TiRuAs2O8 (Amm2)

This crystal was modelled from RuBiO4 (Cmcm) by replacing 50% of the Ru by Ti in an ordered pattern, then replacing Bi by As.

Method
The geometry is from r2SCAN (VASP, 520 eV cutoff) under symmetry constraints. Values from PBEsol (VASP) and the machine-learned potential SevenNet-0 follow a separate relaxation.

Computing times, on virtual CPUs of a shared Intel Xeon server
Method | k-points | One run
r2SCAN (VASP) | 9×6×9 | not given
r2SCAN (GPAW) | 9×6×9 | 18 min on 8 CPUs
PBEsol (VASP) | 9×6×9 | not given
SevenNet-0 | n/a | under 1 s on 1 CPU
PBEsol+DMFT (w2dynamics) | 10×6×10 | not given
One run is the wall time to compute the 12-atom cell from scratch, at fixed geometry with those k-points, plus any analysis of its bands, orbitals and charges, which differs between methods. DMFT's k-points and times are for primitive cells, which can have fewer atoms, and one run covers its bands and all the iterations of its loop.

A machine-learned potential finds that this structure, once disturbed, distorts and gains at least 72 meV per atom. The density of states is a broadened average over interpolated bands, and can be 20% or more from the value at the Fermi level itself.

Structure
The crystal is orthorhombic (Amm2). Its primitive cell in POSCAR format:
TiRuAs2O8
1.0
3.7436 0 0
0 0 5.3392
1.8718 -7.5976 0
O Ti Ru As
8 1 1 2
Direct
0.9958 0.5002 0.0084
0.9958 0.9998 0.0084
0.5935 0.75 0.8129
0.4109 0.25 0.1781
0.1947 0.5141 0.6106
0.8099 0.4788 0.3801
0.8099 0.0212 0.3801
0.1947 0.9859 0.6106
0.0815 0.75 0.8369
0.9157 0.25 0.1687
0.2811 0.75 0.4379
0.7164 0.25 0.5672

Properties
Formation energy (eV/atom): r2SCAN gives −1.444, PBEsol gives −1.433, SevenNet-0 gives −1.361
Volume per atom (Å³): r2SCAN gives 12.65, PBEsol gives 12.35, SevenNet-0 gives 12.91
Density of states within 0.4 eV of E_F (states/eV per atom): r2SCAN gives 0.33, PBEsol gives 0.34

It has no band gap in r2SCAN, and the states at the Fermi level are mainly Ru d and O p. The hybrid HSE06 in the program VASP has no result, as it failed a test of convergence. Dynamical mean-field theory (PBEsol+DMFT in w2dynamics; U = 4.8 eV and J = 0.62 eV on Ru d; a static U of 2 eV on As p and 8 eV on O p) describes the paramagnet at 600 K. Such results depend on U and J, and some true Mott insulators stay metals. The paramagnet is a Fermi liquid. It has a mass enhancement of 1.2 and no large unscreened d moment.

Stability
At 0 K, SevenNet-0 finds it unstable, with imaginary vibration at the zone centre (down to 199i cm⁻¹).